Relaxed structures: Ag3Sn

Films of Ag3Sn with (100) faces were cut to different thicknesses. Each has the bulk's composition, and bare surfaces. The in-plane lattice was held at the bulk's, and all atoms relaxed.

The (100) surface of Ag3Sn (Pmmn), 7.2 Å film, relaxed in PBEsol (VASP):
12
Lattice="5.9233 0 0 0 5.1238 0 0 0 17.7867" pbc="T T F"
Sn 2.962 3.4 6.388
Ag 1.493 0.843 6.527
Ag 4.43 0.843 6.527
Ag 0 3.452 6.531
Sn 0 1.678 8.893
Ag 2.962 1.746 8.893
Ag 1.532 4.275 8.893
Ag 4.391 4.275 8.893
Ag 1.493 0.843 11.259
Ag 4.43 0.843 11.259
Ag 0 3.452 11.256
Sn 2.962 3.4 11.399

The (100) surface of Ag3Sn (Pmmn), 9.6 Å film, relaxed in PBEsol (VASP):
16
Lattice="5.9233 0 0 0 5.1238 0 0 0 20.1801" pbc="T T F"
Sn 2.962 3.44 6.441
Ag 1.487 0.862 6.528
Ag 4.436 0.862 6.528
Ag 0 3.473 6.513
Sn 0 1.706 8.851
Ag 2.962 1.708 8.927
Ag 1.515 4.279 8.912
Ag 4.408 4.279 8.912
Ag 1.447 0.845 11.268
Ag 4.477 0.845 11.268
Ag 0 3.416 11.253
Sn 2.962 3.418 11.329
Sn 0 1.684 13.739
Ag 2.962 1.651 13.667
Ag 1.475 4.262 13.652
Ag 4.448 4.262 13.652
